Relaxed structures: MoTi

Films of MoTi with (110) faces were cut to different thicknesses. Each has the bulk's composition, and bare surfaces. The in-plane lattice was held at the bulk's, and all atoms relaxed.

The (110) surface of MoTi (Pm-3m), 4.4 Å film, relaxed in PBEsol (VASP):
4
Lattice="3.1252 0 0 0 4.4196 0 0 0 15.2109" pbc="T T F"
Ti 1.563 0 6.545
Mo 0 2.21 6.645
Mo 0 0 8.566
Ti 1.563 2.21 8.666

The (110) surface of MoTi (Pm-3m), 6.6 Å film, relaxed in PBEsol (VASP):
6
Lattice="3.1252 0 0 0 4.4196 0 0 0 17.4218" pbc="T T F"
Mo 0 2.21 6.537
Ti 1.563 0 6.57
Mo 0 0 8.711
Ti 1.563 2.21 8.711
Ti 1.563 0 10.852
Mo 0 2.21 10.885

The (110) surface of MoTi (Pm-3m), 8.8 Å film, relaxed in PBEsol (VASP):
8
Lattice="3.1252 0 0 0 4.4196 0 0 0 19.6328" pbc="T T F"
Ti 1.563 0 6.582
Mo 0 2.21 6.603
Mo 0 0 8.664
Ti 1.563 2.21 8.734
Ti 1.563 0 10.899
Mo 0 2.21 10.969
Mo 0 0 13.029
Ti 1.563 2.21 13.051

The (110) surface of MoTi (Pm-3m), 11.1 Å film, relaxed in PBEsol (VASP):
10
Lattice="3.1252 0 0 0 4.4196 0 0 0 21.8437" pbc="T T F"
Ti 1.563 0 6.572
Mo 0 2.21 6.596
Mo 0 0 8.688
Ti 1.563 2.21 8.729
Ti 1.563 0 10.922
Mo 0 2.21 10.922
Ti 1.563 2.21 13.115
Mo 0 0 13.156
Mo 0 2.21 15.248
Ti 1.563 0 15.272
